Crystal record: BaCa8As2P4 (P1)

This crystal was built from BaSr8As6 (R-3) by replacing Sr by Ca, then replacing 66.7% of the As by P in an ordered pattern.

How was it computed?
We optimised the atoms and lattice with plane-wave PBEsol in our DFT code. We then ran the hybrid HSE06 (our DFT code) on the result. For comparison we relaxed it with the machine-learned potential MACE-MPA-0.

Computing times, on virtual CPUs of a shared Intel Xeon server
Method | k-points | One run
PBEsol (our DFT code) | 4×4×4 | 3.6 min on 1 CPU
r2SCAN (our DFT code) | 4×4×4 | 84 s on 2 CPUs
TASK (GPAW) | 4×4×4 | not given
HSE06 (our DFT code) | 2×2×2 | 2.1 min on 1 CPU
MACE-MPA-0 | n/a | under 1 s on 1 CPU
One run is the wall time to compute the 15-atom cell from scratch, at fixed geometry with those k-points, plus any analysis of its bands, orbitals and charges, which differs between methods.

The formation energy's elemental references include orthorhombic P.

Where are the atoms?
The crystal is triclinic (P1). Its primitive cell in fractional coordinates:
a, b, c = 8.617, 8.628, 8.623 Å; α, β, γ = 56.49°, 56.47°, 56.39°
P 0.4234 0.7411 0.0764
P 0.5779 0.2619 0.9221
P 0.2593 0.9206 0.5777
P 0.078 0.422 0.7401
As 0.7343 0.0765 0.4211
As 0.9256 0.5781 0.264
Ca 0.6645 0.6648 0.6737
Ca 0.3332 0.3313 0.3323
Ca 0.5522 0.8867 0.2169
Ca 0.4413 0.1195 0.7904
Ca 0.8811 0.2105 0.5589
Ca 0.122 0.7788 0.443
Ca 0.219 0.5553 0.8765
Ca 0.784 0.4496 0.1145
Ba 0.0042 0.0034 0.9924

What does the calculation predict?
Band gap (eV): PBEsol gives 1.34, HSE06 gives 2.07
Formation energy (eV/atom): PBEsol gives −1.128, MACE-MPA-0 gives −1.130
Volume per atom (Å³): PBEsol gives 27.74, MACE-MPA-0 gives 28.73
Mean static permittivity: PBEsol gives 16.7
Bulk modulus (GPa): MACE-MPA-0 gives 40

In PBEsol the gap is indirect; the valence edge is mainly P p and As p. r2SCAN-L in the program VASP has no result, as it failed a test of convergence.

What is known of its stability?
At 0 K, PBEsol finds no imaginary vibration at the zone centre.